Crystal record: KFeAs3O9 (R3)

The starting structure is that of KNiP3O9 (R3), with Ni replaced by Fe, and P replaced by As.

Method
VASP relaxed the atoms and the lattice in PBE+U, with PBE PAW potentials (O, K_sv, Fe_pv, As), a 520 eV cutoff, Gaussian smearing of 0.05 eV, U = 5.3 eV on Fe d and 4×4×4 k-points along the computed cell's own vectors. r2SCAN was run once at that geometry, with no U, from the same starting spins. The spins are collinear and spin–orbit coupling is left out, so no moment has an orbital part. An atom's moment is the part within a sphere round it, so the atoms' moments needn't add up to the cell's. In a test, such moments on V to Ni lay typically 0.2 to 0.4 μB from measured ordered moments. In a test, a search of spin orders like the one below ended with antiparallel spins for three in four known antiferromagnets, and with parallel ones for seven in eight ferromagnets.

Computing times, on virtual CPUs of a shared server
Method | k-points | Work | Runs | Total CPU time
PBE+U (VASP) | 4×4×4 | 1 cell of 14 atoms, relaxed | 6 | 14 h
r2SCAN (VASP) | 4×4×4 | 1 cell of 14 atoms, fixed geometry | 1 | 18 min
A total includes any relaxation, mostly from another method's geometry, and further runs for band edges, spin states, other properties or references, whose cells and meshes can differ.

The PBE+U formation energy is against the pure elements, each relaxed by the same method but with no U on Fe. It includes the fitted corrections of Wang et al. (2021) that the Materials Project uses: −0.687 eV for each O and −2.256 eV for each Fe. In a test on known compounds, such values lay typically 0.05 eV per atom from measured enthalpies, and over 0.18 in one case of ten. It doesn't show whether the crystal is stable against other compounds.

Results
Net spin moment of the 14-atom cell: PBE+U gives 4.00 μB, r2SCAN gives 4.03 μB
Formation energy: PBE+U gives −1.774 eV/atom
Volume: PBE+U gives 18.13 Å³ per atom

In PBE+U the state given has parallel spins, and a gap at the computed k-points. Its spins started with sizes of 5 μB on Fe. The crystal was first relaxed from a start with parallel spins, and two other patterns of signs were then tried at that geometry. The first state is the one given. The nearest other had antiparallel spins that cancel, and lay within 1 meV per atom of Fe of it, above or below. So small a difference leaves the true order open. The relaxation kept the symmetry of the atoms and their starting spins. Any distortions of under 0.02 Å were then averaged out.

Structure
The crystal is trigonal, R3 (No. 146, hexagonal axes), with a = 10.849 Å, c = 7.471 Å. These and the sites are of the conventional cell, and the computed one has 14 atoms.

Element | Site | Position | Spin moment in PBE+U (μB) | Spin moment in r2SCAN (μB)
O | 9b | 0.4865, 0.2165, 0.1664 | 0.01 | 0.03
O | 9b | 0.0269, 0.6283, 0.2420 | 0.00 | 0.00
O | 9b | 0.1796, 0.1064, 0.1836 | 0.02 | 0.03
K | 3a | 0, 0, 0.4935 | 0.00 | 0.00
Fe | 3a | 0, 0, 0.0084 | 3.76 | 3.71
As | 9b | 0.3450, 0.2367, 0.1360 | 0.01 | 0.01